Relaxed structures: RbAuO2

Films of RbAuO2 with (100) faces were cut to different thicknesses. Each has the bulk's composition, and bare surfaces. The in-plane lattice was held at the bulk's, and all atoms relaxed.

RbAuO2 (Cmcm), relaxed in PBEsol (Quantum ESPRESSO):
{"group": "Cmcm", "cell": {"a": 4.726, "b": 12.094, "c": 6.03}, "sites": [["Au", "4c", 0, 0.0025, 0.25], ["O", "8f", 0, 0.1097, 0.5047], ["Rb", "4c", 0, 0.3018, 0.25]]}

The (100) surface of RbAuO2 (Cmcm), 4.7 Å film, relaxed in PBEsol (Quantum ESPRESSO):
16
Lattice="12.0933 0 0 0 6.0298 0 0 0 15.3599" pbc="T T F"
Rb 9.354 1.507 6.29
Rb 2.739 4.522 6.29
O 4.73 0.009 7.213
Au 6.055 1.507 7.199
O 4.73 3.005 7.213
O 7.363 3.024 7.213
Au 6.039 4.522 7.199
O 7.363 6.02 7.213
O 10.777 0.009 8.147
O 1.316 3.024 8.147
O 10.777 3.005 8.147
O 1.316 6.02 8.147
Au 0.008 1.507 8.161
Au 12.085 4.522 8.161
Rb 3.307 1.507 9.07
Rb 8.786 4.522 9.07

The (100) surface of RbAuO2 (Cmcm), 7.1 Å film, relaxed in PBEsol (Quantum ESPRESSO):
24
Lattice="12.0933 0 0 0 6.0298 0 0 0 17.7198" pbc="T T F"
Au 6.056 1.507 6.547
Au 6.037 4.522 6.547
O 4.723 0.012 6.576
Rb 9.501 1.507 6.571
O 4.723 3.003 6.576
O 7.37 3.027 6.576
Rb 2.592 4.522 6.571
O 7.37 6.018 6.576
O 10.768 0.032 8.86
Au 0.031 1.507 8.86
Rb 3.725 1.507 8.86
O 1.325 3.047 8.86
O 10.768 2.983 8.86
Rb 8.368 4.522 8.86
Au 12.062 4.522 8.86
O 1.325 5.998 8.86
O 4.723 0.012 11.144
Rb 9.501 1.507 11.149
O 4.723 3.003 11.144
O 7.37 3.027 11.144
Rb 2.592 4.522 11.149
O 7.37 6.018 11.144
Au 6.056 1.507 11.173
Au 6.037 4.522 11.173

The (100) surface of RbAuO2 (Cmcm), 9.4 Å film, relaxed in PBEsol (Quantum ESPRESSO):
32
Lattice="12.0933 0 0 0 6.0298 0 0 0 20.0796" pbc="T T F"
Rb 9.494 1.507 6.476
Rb 2.599 4.522 6.476
O 4.725 0.013 6.787
Au 6.057 1.507 6.762
O 4.725 3.002 6.787
O 7.368 3.027 6.787
Au 6.036 4.522 6.762
O 7.368 6.017 6.787
O 10.768 0.029 8.634
Au 0.03 1.507 8.637
O 1.326 3.044 8.634
O 10.768 2.986 8.634
Au 12.063 4.522 8.637
O 1.326 6.001 8.634
Rb 3.651 1.507 8.995
Rb 8.442 4.522 8.995
Rb 9.698 1.507 11.084
Rb 2.396 4.522 11.084
O 4.721 0.029 11.446
Au 6.077 1.507 11.443
O 4.721 2.986 11.446
O 7.372 3.044 11.446
Au 6.017 4.522 11.443
O 7.372 6.001 11.446
O 10.772 0.013 13.293
Au 0.01 1.507 13.318
O 1.321 3.027 13.293
O 10.772 3.002 13.293
Au 12.083 4.522 13.318
O 1.321 6.017 13.293
Rb 3.447 1.507 13.604
Rb 8.646 4.522 13.604

The (100) surface of RbAuO2 (Cmcm), 11.8 Å film, relaxed in PBEsol (Quantum ESPRESSO):
40
Lattice="12.0933 0 0 0 6.0298 0 0 0 22.4395" pbc="T T F"
Rb 9.505 1.507 6.526
Rb 2.588 4.522 6.526
O 4.724 0.013 6.641
Au 6.057 1.507 6.614
O 4.724 3.002 6.641
O 7.369 3.027 6.641
Au 6.036 4.522 6.614
O 7.369 6.017 6.641
O 10.768 0.031 8.755
Au 0.031 1.507 8.754
O 1.325 3.046 8.755
O 10.768 2.984 8.755
Au 12.063 4.522 8.754
O 1.325 5.999 8.755
Rb 3.674 1.507 8.874
Rb 8.419 4.522 8.874
O 4.719 0.025 11.22
Au 6.075 1.507 11.22
Rb 9.697 1.507 11.22
O 4.719 2.99 11.22
O 7.375 3.04 11.22
Rb 2.396 4.522 11.22
Au 6.018 4.522 11.22
O 7.375 6.005 11.22
Rb 3.674 1.507 13.565
Rb 8.419 4.522 13.565
O 10.768 0.031 13.685
Au 0.031 1.507 13.685
O 1.325 3.046 13.685
O 10.768 2.984 13.685
Au 12.063 4.522 13.685
O 1.325 5.999 13.685
O 4.724 0.013 15.799
Au 6.057 1.507 15.826
O 4.724 3.002 15.799
O 7.369 3.027 15.799
Au 6.036 4.522 15.826
O 7.369 6.017 15.799
Rb 9.505 1.507 15.913
Rb 2.588 4.522 15.913
